Relaxed structures: HfPtS4

Biaxial strain was applied to HfPtS4 in the (100) plane. Positive strain is tensile. Indices refer to the conventional cell of the ordered crystal (P2/m). On the hexagonal axes of the simpler crystal in which Hf and Pt aren't told apart, (100) is of the type {0001}. The atoms and the rest of the lattice relaxed, so that the only stress is the imposed one.

HfPtS4 (P2/m), +0.8% biaxial strain in the (100) plane, relaxed in PBE+D3(BJ) (VASP):
{"group": "P2/m", "cell": {"a": 5.595, "b": 3.618, "c": 5.909, "beta": 92.26}, "sites": [["Hf", "1a", 0, 0, 0], ["Pt", "1f", 0, 0.5, 0.5], ["S", "2m", 0.246, 0, 0.6495], ["S", "2n", 0.2635, 0.5, 0.1807]]}

HfPtS4 (P2/m), +1.6% biaxial strain in the (100) plane, relaxed in PBE+D3(BJ) (VASP):
{"group": "P2/m", "cell": {"a": 5.554, "b": 3.647, "c": 5.956, "beta": 92.21}, "sites": [["Hf", "1a", 0, 0, 0], ["Pt", "1f", 0, 0.5, 0.5], ["S", "2m", 0.2449, 0, 0.6493], ["S", "2n", 0.2628, 0.5, 0.1808]]}

HfPtS4 (P2/m), +2.4% biaxial strain in the (100) plane, relaxed in PBE+D3(BJ) (VASP):
{"group": "P2/m", "cell": {"a": 5.513, "b": 3.676, "c": 6.003, "beta": 92.16}, "sites": [["Hf", "1a", 0, 0, 0], ["Pt", "1f", 0, 0.5, 0.5], ["S", "2m", 0.2439, 0, 0.6491], ["S", "2n", 0.2621, 0.5, 0.1809]]}

HfPtS4 (P2/m), +2.4% biaxial strain in the (100) plane, other dimensions held, relaxed in PBE+D3(BJ) (VASP):
{"group": "P2/m", "cell": {"a": 5.634, "b": 3.676, "c": 6.003, "beta": 92.36}, "sites": [["Hf", "1a", 0, 0, 0], ["Pt", "1f", 0, 0.5, 0.5], ["S", "2m", 0.2396, 0, 0.6496], ["S", "2n", 0.2569, 0.5, 0.182]]}
